Relaxed structures: GeSi3O8

Films of GeSi3O8 were cut with (001) or (010) faces. Each has the bulk's composition, and bare surfaces. Indices refer to the conventional cell of the ordered crystal (Immm). On the tetragonal axes of the simpler crystal in which Si and Ge aren't told apart, (001) is of the type {110} and (010) is of the type {110}. The in-plane lattice was held at the bulk's, and all atoms relaxed.

The (001) surface of GeSi3O8 (Immm), 9.2 Å film, relaxed in PBE (VASP):
36
Lattice="5.4969 0 0 0 6.0502 0 0 0 21.4219" pbc="T T F"
O 0 3.025 6.479
O 2.748 3.025 6.532
O 1.296 1.138 7.524
O 4.201 1.138 7.524
Si 1.357 3.025 7.504
Si 4.14 3.025 7.504
O 1.296 4.912 7.524
O 4.201 4.912 7.524
Ge 2.748 0 7.745
Si 0 0 7.829
O 0 3.025 8.797
O 2.748 3.025 8.859
O 0 0 9.556
O 2.748 0 9.569
Si 1.39 0 10.711
Si 4.106 0 10.711
O 1.43 1.792 10.711
O 4.067 1.792 10.711
Ge 0 3.025 10.711
Si 2.748 3.025 10.711
O 1.43 4.258 10.711
O 4.067 4.258 10.711
O 0 0 11.866
O 2.748 0 11.853
O 0 3.025 12.625
O 2.748 3.025 12.563
Si 0 0 13.593
Ge 2.748 0 13.677
O 1.296 1.138 13.898
O 4.201 1.138 13.898
Si 1.357 3.025 13.918
Si 4.14 3.025 13.918
O 1.296 4.912 13.898
O 4.201 4.912 13.898
O 0 3.025 14.943
O 2.748 3.025 14.89

The (010) surface of GeSi3O8 (Immm), 9.1 Å film, relaxed in PBE (VASP):
36
Lattice="6.1043 0 0 0 5.4969 0 0 0 21.4389" pbc="T T F"
O 0 1.472 6.489
O 0 4.025 6.489
Ge 0 0 7.493
O 1.967 0 7.522
O 4.137 0 7.522
Si 0 2.748 7.593
O 1.946 2.748 7.609
O 4.159 2.748 7.609
Si 3.052 1.373 7.819
Si 3.052 4.124 7.819
O 0 1.424 8.904
O 0 4.073 8.904
O 3.052 1.297 9.528
O 3.052 4.2 9.528
O 1.196 0 10.719
Si 3.052 0 10.719
O 4.908 0 10.719
Si 0 1.371 10.719
O 1.176 2.748 10.719
Ge 3.052 2.748 10.719
O 4.928 2.748 10.719
Si 0 4.126 10.719
O 3.052 1.297 11.911
O 3.052 4.2 11.911
O 0 1.424 12.535
O 0 4.073 12.535
Si 3.052 1.373 13.62
Si 3.052 4.124 13.62
Si 0 2.748 13.846
O 1.946 2.748 13.83
O 4.159 2.748 13.83
Ge 0 0 13.946
O 1.967 0 13.917
O 4.137 0 13.917
O 0 1.472 14.95
O 0 4.025 14.95
